CaSiF6 (R-3)

This crystal was derived from SrGeF6 (R-3; itself a constructed crystal) by replacing Ge by Si, then replacing Sr by Ca.

r2SCAN: meta-GGA DFT (VASP), gave the structure
HSE06: hybrid DFT (VASP), relaxed for itself
PBEsol: plane-wave DFT (GPAW), relaxed for itself

Computing times, on virtual CPUs of a shared Intel Xeon server
Method | k-points | One run
r2SCAN (VASP) | 6×6×6 | not given
PBEsol (GPAW) | 6×6×6 | 77 s on 2 CPUs
SCAN (GPAW) | 6×6×6 | 6.2 min on 2 CPUs
HSE06 (VASP) | 3×3×3 | not given
sX-LDA (VASP) | 3×3×3 | not given
RPA@r2SCAN (VASP) | n/a | not given
One run is the wall time to compute the 8-atom cell from scratch, at fixed geometry with those k-points, plus any analysis of its bands, orbitals and charges, which differs between methods. Semilocal runs correct the energies, forces and stresses of HSE06 (VASP) and sX-LDA (VASP) for a coarse k-mesh, and a single run's time leaves them out. The RPA's time for a cell covers about twenty starts of its program, on the primitive cell and several k-meshes, which count as one run.

Optical values are for the mean permittivity over polarisations, from direct transitions, broadened by 0.1 eV or more, and lack excitons, local fields and phonons. They have a k-mesh of their own (12×12×12), which can leave them a few per cent off. For HSE06 they come from its own bands, often on a coarser mesh. The onset of absorption is not the band gap. In tests on known crystals, it was typically 23% too low in PBEsol and 8% too low in r2SCAN, but 9% too high with the hybrid HSE06. In tests on transparent crystals, the index at 589 nm was typically 11% too high in PBEsol and 6% too high in r2SCAN, and 3 or 4% off with the hybrid HSE06. The HSE06 k-mesh is coarse, which can put its gap about 0.05 eV off.

The crystal is trigonal (R-3). Its primitive cell in POSCAR format:
CaSiF6
1.0
2.5703 1.484 4.6102
-2.5703 1.484 4.6102
0 -2.9679 4.6102
F Si Ca
6 1 1
Direct
0.7068 0.1696 0.4107
0.2932 0.8304 0.5893
0.1696 0.4107 0.7068
0.8304 0.5893 0.2932
0.4107 0.7068 0.1696
0.5893 0.2932 0.8304
0.5 0.5 0.5
0 0 0

Property | r2SCAN | HSE06 | PBEsol
Band gap (eV) | 8.74 | 9.78 | 7.68
Formation energy (eV/atom) | −3.768 | −3.667 | −3.488
Volume per atom (Å³) | 13.19 | 14.94 | 14.01
Onset of strong absorption (10 per μm), in eV | 9.88 | 10.99 | 8.83
Reflectance at 589 nm (%) | 2.4 | 1.7 | 2.8
Refractive index at 589 nm | 1.37 | 1.30 | 1.40

In r2SCAN the gap is indirect; the valence edge is mainly F p; the conduction edge is mainly F s, Si s and Ca s. Local-orbital LDA in the program SIESTA disagrees on the volume per atom, giving 11.26 Å³.

The measured lattice constant a is 5.3497 Å (Frisoni et al., 2011), while r2SCAN gives 5.141 Å. The measured lattice constant c is 13.5831 Å (Frisoni et al., 2011), while r2SCAN gives 13.831 Å. The measured volume per atom is 14.03 Å³ (Frisoni et al., 2011), while r2SCAN gives 13.19 Å³.

At 0 K, PBEsol finds no imaginary vibration at the zone centre. The RPA's numerical error is about 5 meV per atom in a crystal with a clear gap and 15 in one without, or at times three times that, so it doesn't resolve smaller differences. In RPA@r2SCAN (VASP), at the r2SCAN geometry, this crystal's formation energy from the elements is −3.715 eV/atom.